Relaxed structures from a DFT study of Zn on Nb's site in LiNbO3 (R3c)

They can include metastable forms and reference structures, such as a clean host or a free molecule. Learned potentials proposed many of the starting structures, and made any amorphous part.

A periodic cell (16 Li, 15 Nb, 48 O and 1 Zn atoms, charge -1, net moment 2 μB), relaxed in DD-RSH-CAM:
80
Lattice="-5.1376 -8.8986 0 -10.2753 0 0 -5.1376 -2.9662 -9.2559" pbc="T T T"
Li -15.418 -11.839 -9.247
Li -5.16 -2.954 -9.158
Nb -12.856 -10.406 -8.557
Nb -10.29 -5.917 -8.558
Nb -17.99 -10.368 -8.525
Nb -15.387 -5.919 -8.526
O -14.492 -10.617 -7.674
O -9.322 -10.51 -7.706
O -12.211 -8.881 -7.673
O -17.351 -8.832 -7.663
O -14.385 -7.249 -7.664
O -9.233 -7.188 -7.677
O -11.876 -6.185 -7.655
O -14.714 -4.446 -7.744
O -9.669 -4.396 -7.69
O -6.762 -2.804 -7.746
O -6.734 -6.113 -7.618
O -11.845 -2.766 -7.638
Li -10.217 -8.85 -7.055
Li -15.407 -8.923 -6.98
Li -7.746 -4.377 -7.047
Li -12.889 -4.392 -6.89
Zn -5.05 -2.983 -6.411
Nb -12.857 -7.456 -6.248
Nb -7.692 -7.408 -6.238
Nb -10.27 -2.975 -6.231
O -13.863 -8.737 -5.363
O -8.727 -8.684 -5.374
O -11.212 -7.751 -5.37
O -11.222 -4.289 -5.35
O -8.627 -3.221 -5.377
O -16.021 -10.362 -5.336
O -16.354 -7.664 -5.343
O -13.41 -5.962 -5.33
O -8.264 -5.871 -5.338
O -6.058 -4.399 -5.259
O -13.655 -3.27 -5.289
O -11.001 -10.386 -5.238
Li -2.644 -1.529 -4.687
Li -15.33 -5.999 -4.598
Li -10.382 -5.893 -4.552
Li -7.763 -1.551 -4.623
Nb -12.906 -4.348 -3.981
Nb -15.429 -8.907 -3.924
Nb -10.275 -8.842 -3.879
Nb -7.744 -4.468 -3.88
O -14.818 -7.376 -3.059
O -11.776 -5.734 -3.054
O -7.057 -2.922 -3.095
O -4.141 -1.3 -3.084
O -11.879 -9.078 -2.974
O -6.755 -9.131 -3.031
O -9.626 -7.345 -3.045
O -6.745 -5.739 -2.966
O -4.21 -4.703 -3.038
O -9.348 -4.628 -3.013
O -12.216 -2.919 -2.992
O -9.242 -1.285 -3.047
Li -12.824 -7.333 -2.342
Li -10.293 -2.96 -2.282
Li -5.14 -2.962 -2.329
Li -7.735 -7.375 -2.235
Nb -10.355 -5.906 -1.611
Nb -5.139 -5.934 -1.602
Nb -7.721 -1.458 -1.599
Nb -2.561 -1.487 -1.607
O -8.346 -8.856 -0.769
O -8.72 -2.788 -0.769
O -13.468 -8.88 -0.696
O -11.306 -7.227 -0.727
O -6.154 -7.226 -0.737
O -13.788 -6.164 -0.741
O -8.689 -6.163 -0.75
O -10.921 -4.397 -0.704
O -5.744 -4.417 -0.712
O -3.593 -2.767 -0.74
O -11.236 -1.709 -0.71
O -6.096 -1.727 -0.723
Li -7.729 -4.499 -0.04
Li -2.578 -4.429 -0.014

A periodic cell (16 Li, 15 Nb, 48 O and 1 Zn atoms, charge -3), relaxed in DD-RSH-CAM:
80
Lattice="-5.1376 -8.8986 0 -10.2753 0 0 -5.1376 -2.9662 -9.2559" pbc="T T T"
Li -5.141 -2.967 -9.067
Nb -17.985 -10.366 -8.548
Nb -12.856 -10.385 -8.547
Nb -15.401 -5.94 -8.549
Nb -10.273 -5.931 -8.52
O -14.497 -10.598 -7.674
O -9.298 -10.549 -7.723
O -17.34 -8.843 -7.673
O -12.239 -8.849 -7.669
O -14.405 -7.257 -7.669
O -6.768 -6.179 -7.674
O -11.9 -6.141 -7.652
O -14.764 -4.47 -7.727
O -11.818 -2.77 -7.669
O -6.764 -2.775 -7.728
O -9.289 -7.236 -7.648
O -9.641 -4.425 -7.65
Li -15.413 -8.902 -6.987
Li -10.317 -9.04 -6.907
Li -7.558 -4.423 -6.914
Li -12.94 -4.347 -6.91
Nb -12.844 -7.406 -6.225
Nb -7.717 -7.419 -6.227
Nb -10.269 -2.971 -6.225
Zn -5.138 -2.968 -6.231
O -8.359 -5.937 -5.351
O -11.23 -4.274 -5.35
O -16.034 -10.346 -5.342
O -10.916 -10.2 -5.293
O -13.852 -8.715 -5.343
O -8.676 -8.726 -5.341
O -16.36 -7.638 -5.334
O -11.241 -7.589 -5.341
O -13.496 -5.922 -5.342
O -6.261 -4.355 -5.297
O -13.649 -3.243 -5.294
O -8.659 -3.148 -5.334
Li -12.793 -10.383 -4.695
Li -5.161 -5.883 -4.689
Li -12.874 -1.524 -4.69
Li -10.272 -5.932 -4.569
Nb -10.327 -9.008 -3.972
Nb -7.587 -4.432 -3.972
Nb -12.913 -4.349 -3.971
Nb -15.412 -8.897 -3.914
O -9.675 -7.382 -3.077
O -11.828 -5.724 -3.075
O -9.317 -4.695 -3.081
O -11.923 -9.115 -2.983
O -6.757 -9.116 -3.028
O -14.787 -7.393 -3.025
O -6.695 -5.764 -2.984
O -4.212 -4.671 -3.013
O -12.209 -2.917 -2.985
O -7.071 -2.917 -3.007
O -9.284 -1.294 -3.023
O -4.132 -1.316 -3.009
Li -12.786 -7.354 -2.341
Li -7.788 -7.392 -2.344
Li -10.251 -3.052 -2.344
Li -5.135 -2.968 -2.321
Nb -10.278 -5.933 -1.727
Nb -5.146 -5.935 -1.596
Nb -7.71 -1.474 -1.596
Nb -2.564 -1.485 -1.595
O -11.302 -7.212 -0.772
O -8.656 -6.184 -0.769
O -10.865 -4.404 -0.772
O -13.465 -8.878 -0.7
O -8.35 -8.862 -0.743
O -6.132 -7.224 -0.707
O -13.778 -6.14 -0.74
O -5.754 -4.415 -0.707
O -8.705 -2.797 -0.743
O -3.58 -2.776 -0.707
O -11.237 -1.698 -0.699
O -6.09 -1.709 -0.7
Li -10.302 -8.838 -0.04
Li -12.779 -4.456 -0.044
Li -7.742 -4.498 -0.045

A periodic cell (16 Li, 15 Nb, 48 O and 1 Zn atoms, charge -4, net moment 1 μB), relaxed in DD-RSH-CAM:
80
Lattice="-5.1376 -8.8986 0 -10.2753 0 0 -5.1376 -2.9662 -9.2559" pbc="T T T"
Li -5.141 -2.954 -9.064
Nb -12.838 -10.426 -8.589
Nb -10.255 -5.972 -8.584
Nb -15.403 -5.936 -8.551
Nb -17.981 -10.359 -8.548
O -14.498 -10.592 -7.656
O -9.297 -10.54 -7.725
O -17.328 -8.846 -7.667
O -14.419 -7.253 -7.668
O -9.273 -7.248 -7.65
O -6.77 -6.174 -7.673
O -14.756 -4.468 -7.731
O -11.831 -2.769 -7.668
O -6.753 -2.792 -7.715
O -12.28 -8.863 -7.627
O -11.903 -6.137 -7.638
O -9.678 -4.433 -7.613
Li -15.394 -8.908 -6.983
Li -10.339 -9.048 -6.919
Li -7.575 -4.432 -6.916
Li -12.929 -4.348 -6.92
Nb -12.798 -7.392 -6.281
Nb -10.232 -2.989 -6.273
Nb -7.727 -7.42 -6.227
Zn -5.151 -2.97 -6.227
O -16.032 -10.346 -5.335
O -10.925 -10.198 -5.292
O -13.863 -8.657 -5.298
O -8.673 -8.734 -5.338
O -16.37 -7.63 -5.335
O -11.223 -7.589 -5.342
O -13.495 -5.907 -5.331
O -8.367 -5.938 -5.35
O -6.259 -4.372 -5.292
O -11.236 -4.23 -5.307
O -13.67 -3.228 -5.296
O -8.641 -3.148 -5.333
Li -12.804 -10.361 -4.711
Li -5.154 -5.906 -4.699
Li -12.856 -1.535 -4.697
Li -10.277 -5.914 -4.571
Nb -10.332 -9.001 -3.97
Nb -15.39 -8.935 -3.974
Nb -12.916 -4.386 -4.026
Nb -7.587 -4.429 -3.966
O -9.669 -7.381 -3.076
O -11.825 -5.736 -3.068
O -9.321 -4.69 -3.082
O -11.928 -9.108 -2.983
O -6.764 -9.116 -3.014
O -14.835 -7.409 -2.975
O -6.713 -5.761 -2.976
O -4.219 -4.665 -2.993
O -12.25 -2.934 -2.956
O -7.059 -2.92 -3.002
O -9.271 -1.311 -3.026
O -4.148 -1.308 -3.006
Li -12.802 -7.36 -2.351
Li -10.274 -3.058 -2.363
Li -7.777 -7.402 -2.338
Li -5.116 -2.971 -2.307
Nb -10.284 -5.936 -1.724
Nb -2.518 -1.471 -1.654
Nb -5.106 -5.946 -1.649
Nb -7.719 -1.475 -1.597
O -11.295 -7.223 -0.767
O -8.669 -6.169 -0.768
O -10.876 -4.405 -0.771
O -13.472 -8.88 -0.699
O -8.35 -8.848 -0.731
O -13.756 -6.142 -0.738
O -5.752 -4.405 -0.686
O -8.7 -2.807 -0.74
O -3.59 -2.721 -0.67
O -11.217 -1.701 -0.703
O -6.101 -1.698 -0.702
O -6.144 -7.172 -0.649
Li -12.788 -4.433 -0.059
Li -10.285 -8.857 -0.042
Li -7.721 -4.514 -0.047

A periodic cell (16 Li, 15 Nb, 48 O and 1 Zn atoms, charge -5), relaxed in DD-RSH-CAM:
80
Lattice="-5.1376 -8.8986 0 -10.2753 0 0 -5.1376 -2.9662 -9.2559" pbc="T T T"
Li -5.13 -2.94 -9.038
Nb -12.806 -10.444 -8.634
Nb -10.231 -5.987 -8.635
Nb -15.4 -5.928 -8.551
Nb -17.977 -10.342 -8.544
O -14.495 -10.606 -7.66
O -9.297 -10.524 -7.724
O -17.318 -8.839 -7.656
O -14.434 -7.247 -7.661
O -9.246 -7.243 -7.658
O -11.908 -6.157 -7.655
O -6.763 -6.151 -7.661
O -14.745 -4.464 -7.725
O -11.855 -2.762 -7.653
O -6.729 -2.791 -7.702
O -12.289 -8.865 -7.597
O -9.71 -4.428 -7.587
Li -15.368 -8.93 -6.992
Li -10.349 -9.059 -6.907
Li -12.921 -4.364 -6.927
Li -7.559 -4.412 -6.891
Nb -12.758 -7.387 -6.327
Nb -10.195 -2.982 -6.32
Nb -7.732 -7.404 -6.223
Zn -5.159 -2.956 -6.224
O -13.472 -5.864 -5.36
O -16.018 -10.312 -5.348
O -10.936 -10.184 -5.277
O -8.673 -8.726 -5.336
O -13.863 -8.62 -5.276
O -16.376 -7.601 -5.33
O -11.204 -7.577 -5.337
O -8.375 -5.927 -5.344
O -6.25 -4.379 -5.274
O -11.246 -4.182 -5.27
O -13.689 -3.186 -5.273
O -8.619 -3.149 -5.336
Li -12.806 -10.342 -4.721
Li -15.398 -5.898 -4.723
Li -12.819 -1.527 -4.708
Li -10.281 -5.885 -4.546
Nb -12.892 -4.393 -4.087
Nb -10.331 -8.987 -3.963
Nb -15.368 -8.948 -4.021
Nb -7.586 -4.416 -3.957
O -9.662 -7.373 -3.061
O -9.322 -4.678 -3.073
O -11.926 -9.085 -2.977
O -6.769 -9.132 -3.024
O -14.859 -7.407 -2.954
O -6.74 -5.754 -2.961
O -11.812 -5.734 -3.049
O -4.22 -4.684 -3.006
O -7.045 -2.914 -3.001
O -9.251 -1.309 -3.032
O -4.165 -1.296 -2.999
O -12.267 -2.932 -2.932
Li -10.285 -3.064 -2.365
Li -7.771 -7.414 -2.322
Li -12.796 -7.34 -2.342
Li -5.084 -2.992 -2.306
Nb -10.285 -5.927 -1.718
Nb -5.07 -5.94 -1.699
Nb -2.479 -1.467 -1.702
Nb -7.721 -1.463 -1.597
O -8.678 -6.14 -0.753
O -10.88 -4.398 -0.762
O -13.477 -8.875 -0.694
O -8.329 -8.82 -0.738
O -11.282 -7.218 -0.749
O -13.741 -6.139 -0.74
O -5.738 -4.377 -0.7
O -8.692 -2.798 -0.737
O -11.203 -1.695 -0.699
O -6.107 -1.669 -0.697
O -6.146 -7.136 -0.624
O -3.595 -2.685 -0.649
Li -12.788 -4.412 -0.063
Li -10.245 -8.849 -0.045
Li -7.679 -4.52 -0.05

A periodic cell (16 Li, 15 Nb, 48 O and 1 Zn atoms, charge -2, net moment 1 μB), relaxed in DD-RSH-CAM:
80
Lattice="-5.1376 -8.8986 0 -10.2753 0 0 -5.1376 -2.9662 -9.2559" pbc="T T T"
Li -5.137 -2.943 -9.102
Nb -17.982 -10.362 -8.555
Nb -12.855 -10.405 -8.553
Nb -15.398 -5.934 -8.534
Nb -10.275 -5.911 -8.536
O -14.492 -10.606 -7.67
O -9.306 -10.543 -7.73
O -12.21 -8.884 -7.657
O -17.347 -8.843 -7.665
O -14.394 -7.26 -7.661
O -9.258 -7.223 -7.678
O -14.731 -4.465 -7.727
O -9.646 -4.419 -7.655
O -11.822 -2.769 -7.674
O -6.758 -2.802 -7.749
O -11.88 -6.177 -7.647
O -6.749 -6.165 -7.639
Li -10.226 -8.915 -7.07
Li -15.427 -8.916 -6.983
Li -12.896 -4.357 -6.908
Li -7.581 -4.415 -6.907
Zn -5.104 -3.068 -6.334
Nb -12.855 -7.442 -6.24
Nb -7.729 -7.418 -6.227
Nb -10.278 -2.963 -6.228
O -13.871 -8.729 -5.353
O -8.741 -8.744 -5.376
O -11.224 -7.733 -5.354
O -11.243 -4.277 -5.364
O -11.04 -10.363 -5.254
O -16.046 -10.348 -5.342
O -16.38 -7.65 -5.326
O -13.452 -5.961 -5.334
O -8.378 -5.95 -5.336
O -6.26 -4.37 -5.296
O -13.664 -3.266 -5.295
O -8.673 -3.165 -5.329
Li -5.155 -5.895 -4.676
Li -12.904 -1.53 -4.724
Li -10.284 -5.86 -4.568
Li -7.791 -1.498 -4.621
Nb -12.903 -4.351 -3.977
Nb -7.582 -4.431 -3.979
Nb -15.429 -8.888 -3.914
Nb -10.268 -8.857 -3.882
O -11.79 -5.727 -3.083
O -9.316 -4.692 -3.053
O -4.157 -1.317 -3.065
O -11.882 -9.089 -2.98
O -6.767 -9.119 -3.026
O -14.797 -7.39 -3.033
O -9.609 -7.379 -3.034
O -6.699 -5.752 -2.982
O -4.199 -4.684 -3.023
O -12.207 -2.92 -2.988
O -7.071 -2.903 -3.026
O -9.267 -1.285 -3.041
Li -10.236 -3.01 -2.375
Li -7.723 -7.364 -2.273
Li -12.782 -7.33 -2.331
Li -5.133 -2.966 -2.317
Nb -10.286 -5.851 -1.674
Nb -5.141 -5.925 -1.603
Nb -7.713 -1.474 -1.599
Nb -2.552 -1.486 -1.602
O -8.353 -8.854 -0.767
O -11.291 -7.185 -0.772
O -13.455 -8.869 -0.717
O -6.144 -7.217 -0.724
O -8.67 -6.153 -0.741
O -13.781 -6.137 -0.74
O -10.9 -4.371 -0.734
O -5.75 -4.409 -0.714
O -8.711 -2.788 -0.745
O -3.588 -2.763 -0.725
O -11.245 -1.692 -0.688
O -6.093 -1.71 -0.698
Li -10.304 -8.823 -0.041
Li -7.716 -4.492 -0.048
Li -12.825 -4.441 -0.016

A periodic cell (16 Li, 15 Nb, 48 O and 1 Zn atoms, charge -1), relaxed in DD-RSH-CAM:
80
Lattice="-5.1376 -8.8986 0 -10.2753 0 0 -5.1376 -2.9662 -9.2559" pbc="T T T"
Li -12.866 -7.432 -9.242
Li -10.291 -2.974 -9.223
Nb -15.37 -5.935 -8.6
Nb -18.007 -10.368 -8.511
Nb -12.858 -10.402 -8.544
Nb -10.272 -5.949 -8.541
O -14.738 -4.437 -7.846
O -14.511 -10.625 -7.665
O -9.309 -10.489 -7.658
O -14.379 -7.241 -7.679
O -11.911 -6.173 -7.663
O -6.739 -6.16 -7.719
O -6.838 -2.866 -7.729
O -12.231 -8.906 -7.625
O -17.323 -8.836 -7.643
O -9.251 -7.178 -7.601
O -9.7 -4.421 -7.628
O -11.874 -2.781 -7.617
Li -12.87 -4.5 -7.149
Li -7.775 -4.488 -7.097
Li -15.38 -8.905 -6.972
Li -10.255 -8.885 -6.892
Zn -5.276 -2.782 -6.533
Nb -7.605 -7.395 -6.263
Nb -12.841 -7.422 -6.242
Nb -10.292 -2.956 -6.22
O -11.212 -7.531 -5.351
O -8.051 -5.749 -5.395
O -8.652 -3.206 -5.354
O -16.023 -10.337 -5.336
O -10.939 -10.124 -5.287
O -13.829 -8.717 -5.336
O -8.66 -8.577 -5.322
O -16.294 -7.649 -5.35
O -13.458 -5.925 -5.332
O -11.401 -4.19 -5.342
O -5.52 -4.282 -5.113
O -4.251 -3.534 -4.974
Li -7.671 -1.504 -4.683
Li -15.341 -6.038 -4.589
Li -10.265 -5.983 -4.572
Li -7.626 -10.126 -4.466
Nb -10.364 -8.935 -4.003
Nb -15.371 -8.914 -3.89
Nb -12.892 -4.534 -3.898
Nb -7.722 -4.451 -3.874
Li -5.069 -3.008 -3.294
O -6.751 -9.134 -3.057
O -9.681 -7.268 -3.069
O -9.313 -4.631 -3.054
O -12.376 -2.916 -3.144
O -7.042 -2.886 -3.107
O -4.119 -1.239 -3.076
O -11.906 -9.068 -2.96
O -14.804 -7.409 -2.995
O -11.875 -5.76 -3.001
O -6.723 -5.724 -2.952
O -9.252 -1.308 -3.023
O -4.159 -4.807 -2.872
Li -7.742 -7.435 -2.361
Li -10.274 -2.981 -2.256
Li -12.876 -7.437 -2.247
Nb -10.262 -6.032 -1.609
Nb -7.65 -1.478 -1.598
Nb -2.639 -1.505 -1.613
Nb -5.158 -5.93 -1.528
O -8.375 -8.886 -0.753
O -10.859 -4.432 -0.8
O -8.681 -2.811 -0.789
O -11.249 -1.757 -0.815
O -13.443 -8.879 -0.699
O -11.269 -7.25 -0.686
O -6.157 -7.286 -0.697
O -13.783 -6.188 -0.68
O -8.643 -6.179 -0.713
O -3.568 -2.788 -0.663
O -5.785 -4.486 -0.586
O -6.096 -1.695 -0.644
Li -12.761 -4.445 -0.053
Li -10.295 -0.084 -0.059

A periodic cell (16 Li, 15 Nb, 48 O and 1 Zn atoms, charge +3), relaxed in HSE06:
80
Lattice="-5.1376 -8.8986 0 -10.2753 0 0 -5.1376 -2.9662 -9.2559" pbc="T T T"
Li -12.794 -7.41 -9.236
Li -7.735 -7.36 -9.246
Li -10.304 -2.985 -9.239
Nb -10.283 -5.912 -8.551
Nb -12.906 -10.384 -8.492
Nb -17.958 -10.302 -8.518
Nb -15.373 -5.999 -8.52
O -14.518 -4.611 -7.71
Zn -5.111 -2.989 -7.75
O -14.558 -10.581 -7.623
O -9.312 -10.296 -7.62
O -12.183 -8.918 -7.589
O -17.309 -8.786 -7.627
O -14.387 -7.322 -7.627
O -9.223 -7.145 -7.608
O -11.872 -6.234 -7.612
O -6.727 -6.078 -7.599
O -9.747 -4.388 -7.604
O -6.949 -2.864 -7.59
O -11.934 -2.763 -7.601
Li -7.846 -4.482 -7.064
Li -15.421 -8.893 -6.971
Li -10.248 -8.727 -7.043
Li -12.736 -4.549 -7.041
Nb -12.87 -7.473 -6.218
Nb -7.654 -7.378 -6.225
Nb -10.336 -2.906 -6.217
O -4.068 -2.858 -5.506
O -8.25 -5.777 -5.352
O -5.887 -3.959 -5.371
O -16.134 -10.311 -5.323
O -13.852 -8.781 -5.315
O -8.724 -8.627 -5.295
O -11.187 -7.75 -5.336
O -16.311 -7.575 -5.313
O -13.425 -5.926 -5.299
Li -10.271 -5.917 -5.306
O -11.419 -4.242 -5.35
O -8.738 -3.18 -5.281
O -5.123 -3.1 -4.857
Li -7.729 -10.203 -4.486
Li -15.237 -6.089 -4.452
Li -7.939 -1.527 -4.438
Nb -15.442 -8.892 -3.969
Nb -10.194 -8.68 -3.787
Nb -12.701 -4.614 -3.793
Nb -7.893 -4.454 -3.81
O -11.85 -9.125 -3.06
O -4.183 -4.713 -3.105
O -7.129 -2.88 -3.094
O -4.125 -1.261 -3.087
O -6.752 -9.122 -2.981
O -14.834 -7.413 -2.971
O -6.716 -5.671 -3.039
O -12.269 -2.973 -3.044
O -9.31 -1.244 -2.967
O -9.523 -7.285 -2.888
O -11.816 -5.893 -2.906
O -9.443 -4.61 -2.912
Li -5.143 -2.914 -2.283
Li -12.88 -7.496 -2.245
Li -7.62 -7.385 -2.23
Li -10.328 -2.9 -2.247
Nb -5.135 -5.89 -1.574
Nb -7.701 -1.5 -1.576
Nb -2.599 -1.47 -1.572
Nb -10.26 -5.92 -1.449
Li -15.41 -8.879 -1.255
O -8.697 -2.831 -0.76
O -13.486 -8.848 -0.724
O -8.369 -8.85 -0.711
O -6.138 -7.23 -0.72
O -13.766 -6.106 -0.725
O -10.964 -4.4 -0.669
O -5.774 -4.381 -0.702
O -3.599 -2.79 -0.71
O -11.22 -1.677 -0.72
O -6.066 -1.694 -0.698
O -11.255 -7.261 -0.643
O -8.618 -6.095 -0.628

A periodic cell (16 Li, 15 Nb, 48 O and 1 Zn atoms, net moment 1 μB), relaxed in HSE06:
80
Lattice="-5.1376 -8.8986 0 -10.2753 0 0 -5.1376 -2.9662 -9.2559" pbc="T T T"
Li -12.858 -7.419 -9.255
Nb -12.89 -10.376 -8.558
Nb -15.376 -5.913 -8.581
Nb -17.977 -10.351 -8.516
Nb -10.278 -5.952 -8.548
O -14.758 -4.402 -7.803
O -6.884 -2.888 -7.761
O -14.537 -10.588 -7.665
O -9.328 -10.405 -7.721
O -14.392 -7.235 -7.663
O -11.923 -6.158 -7.683
O -6.763 -6.13 -7.707
O -9.701 -4.395 -7.662
O -12.219 -8.887 -7.636
O -17.292 -8.823 -7.646
O -9.257 -7.194 -7.623
O -11.908 -2.8 -7.59
Li -12.874 -4.51 -7.143
Li -7.8 -4.492 -7.106
Li -15.381 -8.879 -6.965
Li -10.269 -8.825 -6.91
Zn -5.337 -2.619 -6.652
Nb -7.612 -7.391 -6.257
Nb -12.84 -7.418 -6.239
Nb -10.294 -2.956 -6.224
O -11.201 -7.523 -5.365
O -8.119 -5.754 -5.388
O -8.625 -3.2 -5.362
O -16.043 -10.331 -5.334
O -10.946 -10.126 -5.325
O -13.827 -8.725 -5.331
O -8.648 -8.608 -5.321
O -16.284 -7.619 -5.343
O -13.46 -5.89 -5.326
O -11.363 -4.22 -5.332
O -5.343 -4.208 -5.166
O -4.222 -3.527 -5.115
Li -7.654 -1.502 -4.681
Li -10.23 -6.002 -4.614
Li -7.629 -10.162 -4.499
Li -15.327 -6.085 -4.508
Nb -10.353 -8.961 -4
Nb -15.374 -8.924 -3.905
Nb -12.828 -4.563 -3.855
Nb -7.809 -4.449 -3.852
O -6.762 -9.11 -3.054
O -9.669 -7.295 -3.073
O -12.31 -2.917 -3.142
O -7.034 -2.921 -3.103
O -4.13 -1.291 -3.071
O -11.93 -9.082 -2.987
O -14.781 -7.396 -3.008
O -11.871 -5.827 -2.976
O -6.704 -5.722 -3.035
O -9.393 -4.621 -3.03
O -9.273 -1.339 -3.026
O -4.158 -4.733 -2.91
Li -7.744 -7.429 -2.403
Li -5.125 -2.982 -2.371
Li -12.867 -7.465 -2.257
Li -10.342 -2.981 -2.267
Nb -10.266 -6.04 -1.589
Nb -5.139 -5.951 -1.55
Nb -7.69 -1.479 -1.611
Nb -2.618 -1.472 -1.625
O -8.396 -8.861 -0.765
O -10.892 -4.452 -0.781
O -8.686 -2.821 -0.765
O -11.234 -1.737 -0.806
O -13.463 -8.879 -0.702
O -11.258 -7.3 -0.673
O -6.143 -7.28 -0.711
O -13.755 -6.157 -0.719
O -8.613 -6.145 -0.731
O -5.783 -4.439 -0.671
O -3.587 -2.797 -0.726
O -6.067 -1.718 -0.73
Li -12.777 -4.43 -0.058
Li -10.284 -0.065 -0.096
Li -5.151 -0.05 -0.005

A periodic cell (16 Li, 15 Nb, 48 O and 1 Zn atoms, charge +3), relaxed in DD-RSH-CAM:
80
Lattice="-5.1376 -8.8986 0 -10.2753 0 0 -5.1376 -2.9662 -9.2559" pbc="T T T"
Li -12.793 -7.407 -9.242
Li -10.306 -2.985 -9.246
Nb -12.921 -10.377 -8.508
Nb -17.963 -10.289 -8.522
Nb -15.367 -5.999 -8.529
Nb -10.282 -5.911 -8.55
O -9.307 -10.288 -7.67
O -14.522 -4.601 -7.739
Zn -5.122 -2.981 -7.671
O -14.557 -10.589 -7.624
O -12.208 -8.93 -7.58
O -17.322 -8.777 -7.628
O -14.377 -7.303 -7.628
O -9.208 -7.13 -7.623
O -11.869 -6.245 -7.627
O -6.7 -6.081 -7.589
O -9.762 -4.381 -7.62
O -6.965 -2.87 -7.648
O -11.934 -2.736 -7.591
Li -10.237 -8.712 -7.073
Li -12.729 -4.556 -7.075
Li -7.864 -4.481 -7.086
Li -15.421 -8.884 -6.974
Nb -12.862 -7.47 -6.222
Nb -7.655 -7.37 -6.232
Nb -10.338 -2.904 -6.227
O -8.23 -5.771 -5.352
O -4.117 -2.926 -5.429
O -16.095 -10.316 -5.309
O -13.862 -8.738 -5.306
O -8.733 -8.599 -5.303
O -11.189 -7.755 -5.334
O -16.336 -7.604 -5.304
O -13.402 -5.923 -5.303
O -11.428 -4.23 -5.348
O -5.917 -3.952 -5.33
O -8.755 -3.205 -5.29
Li -10.259 -5.906 -5.156
O -5.094 -3.243 -4.771
Li -7.698 -10.18 -4.477
Li -15.244 -6.123 -4.455
Li -7.966 -1.513 -4.436
Nb -15.44 -8.89 -3.954
Nb -10.192 -8.675 -3.791
Nb -12.689 -4.613 -3.801
Nb -7.895 -4.452 -3.811
O -11.833 -9.138 -3.064
O -4.173 -4.729 -3.117
O -7.144 -2.879 -3.104
O -4.116 -1.252 -3.115
O -6.745 -9.126 -2.979
O -14.845 -7.41 -2.973
O -6.709 -5.65 -3.041
O -12.285 -2.981 -3.043
O -9.303 -1.234 -2.97
O -9.535 -7.29 -2.886
O -11.802 -5.881 -2.917
O -9.434 -4.62 -2.917
Li -12.884 -7.496 -2.251
Li -10.323 -2.894 -2.251
Li -5.144 -2.906 -2.259
Li -7.616 -7.387 -2.241
Nb -5.133 -5.893 -1.578
Nb -7.702 -1.497 -1.581
Nb -2.599 -1.467 -1.576
Nb -10.266 -5.92 -1.46
Li -15.408 -8.884 -1.2
O -8.698 -2.817 -0.765
O -8.365 -8.851 -0.728
O -13.464 -8.843 -0.747
O -6.147 -7.215 -0.735
O -13.767 -6.109 -0.745
O -10.938 -4.401 -0.663
O -5.75 -4.388 -0.699
O -3.609 -2.766 -0.713
O -11.231 -1.695 -0.74
O -6.081 -1.71 -0.699
O -11.252 -7.239 -0.639
O -8.63 -6.105 -0.633
Li -2.599 -4.393 -0.006

A periodic cell (16 Li, 16 Nb and 48 O atoms), relaxed in DD-RSH-CAM:
80
Lattice="-5.1376 -8.8986 0 -10.2753 0 0 -5.1376 -2.9662 -9.2559" pbc="T T T"
Nb -17.985 -10.383 -8.574
Nb -12.849 -10.381 -8.574
Nb -15.42 -5.935 -8.572
Nb -10.28 -5.932 -8.58
O -14.472 -10.627 -7.703
O -9.333 -10.625 -7.707
O -17.383 -8.864 -7.697
O -12.238 -8.867 -7.69
O -14.405 -7.223 -7.698
O -9.266 -7.22 -7.7
O -11.904 -6.18 -7.703
O -6.768 -6.172 -7.693
O -14.811 -4.419 -7.703
O -9.677 -4.414 -7.701
O -11.841 -2.776 -7.691
O -6.702 -2.773 -7.703
Li -15.418 -8.904 -6.973
Li -10.27 -8.901 -6.969
Li -12.85 -4.46 -6.97
Li -7.716 -4.446 -6.965
Nb -12.85 -7.413 -6.26
Nb -7.717 -7.417 -6.258
Nb -10.283 -2.97 -6.26
Nb -5.146 -2.968 -6.262
O -16.023 -10.347 -5.388
O -10.894 -10.35 -5.389
O -13.869 -8.702 -5.386
O -8.737 -8.709 -5.393
O -16.375 -7.657 -5.378
O -11.234 -7.646 -5.375
O -13.459 -5.892 -5.391
O -8.33 -5.901 -5.382
O -11.293 -4.261 -5.385
O -6.158 -4.26 -5.39
O -13.804 -3.2 -5.382
O -8.661 -3.21 -5.385
Li -12.861 -10.384 -4.655
Li -7.712 -10.371 -4.655
Li -15.41 -5.937 -4.657
Li -10.279 -5.93 -4.643
Nb -15.417 -8.897 -3.949
Nb -10.282 -8.9 -3.944
Nb -7.71 -4.451 -3.945
Nb -12.849 -4.448 -3.944
O -11.908 -9.142 -3.077
O -6.765 -9.137 -3.072
O -14.805 -7.383 -3.07
O -9.679 -7.382 -3.066
O -11.837 -5.734 -3.066
O -6.697 -5.742 -3.074
O -9.331 -4.696 -3.069
O -4.193 -4.691 -3.072
O -12.24 -2.929 -3.074
O -7.108 -2.935 -3.07
O -9.272 -1.292 -3.069
O -4.133 -1.287 -3.071
Li -12.856 -7.426 -2.335
Li -7.695 -7.422 -2.337
Li -10.279 -2.958 -2.335
Li -5.145 -2.967 -2.325
Nb -10.283 -5.934 -1.626
Nb -5.145 -5.931 -1.635
Nb -7.715 -1.487 -1.635
Nb -2.58 -1.483 -1.637
O -13.456 -8.865 -0.762
O -8.318 -8.863 -0.761
O -11.295 -7.226 -0.754
O -6.162 -7.22 -0.763
O -13.803 -6.173 -0.753
O -10.894 -4.418 -0.752
O -5.756 -4.414 -0.759
O -8.733 -2.772 -0.762
O -3.595 -2.775 -0.76
O -11.239 -1.727 -0.754
O -6.095 -1.722 -0.754
O -8.664 -6.165 -0.747
Li -15.416 -8.9 -0.039
Li -10.283 -8.902 -0.018
Li -7.709 -4.447 -0.015
Li -2.578 -4.448 -0.015
